Crystal record: ScNbSe3 (R-3)

This crystal was modelled from ScNbTe3 (R-3; itself made from Zr2Te3 by substitution) by replacing Te by Se.

Method
We optimised the atoms and lattice with plane-wave PBE in GPAW, keeping the symmetry. For comparison we relaxed it with the machine-learned potential PET-OMAD-S.

Computing times, on virtual CPUs of a shared server
Method | k-points | One run
PBE (GPAW) | 5×5×5 | 2.5 min on 2 CPUs
SCAN (VASP) | 5×5×5 | not given
PET-OMAD-S | n/a | under 1 s on 1 CPU
One run is the wall time to compute the 10-atom cell from scratch, at fixed geometry with those k-points, plus any analysis of its bands, orbitals and charges, which differs between methods.

A machine-learned potential finds that this structure, once disturbed, distorts and gains at least 10 meV per atom. The density of states is a broadened average over interpolated bands, and can be 20% or more from the value at the Fermi level itself.

Structure
The crystal is trigonal, R-3 (No. 148, hexagonal axes), with a = 6.303 Å, c = 19.581 Å. Its sites are Sc 3b (0, 0, 1/2), 3a (0, 0, 0); Nb 6c (0, 0, 0.1650); Se 18f (0.3404, 0.0034, 0.0834).

Stability
At 0 K, PET-OMAD-S finds it unstable, with imaginary vibration at the zone centre (down to 49i cm⁻¹).

Properties
Property | PBE | PET-OMAD-S
Formation energy (eV/atom) | −1.201 | −1.219
Volume per atom (Å³) | 22.46 | 21.59
Density of states at E_F (states/eV per atom) | 0.57 | n/a

It has no band gap in PBE, and the states at the Fermi level are mainly Nb d. With 7×7×7 k-points in place of 5×5×5, PBE gives a density of states at E_F of 0.52 states/eV per atom.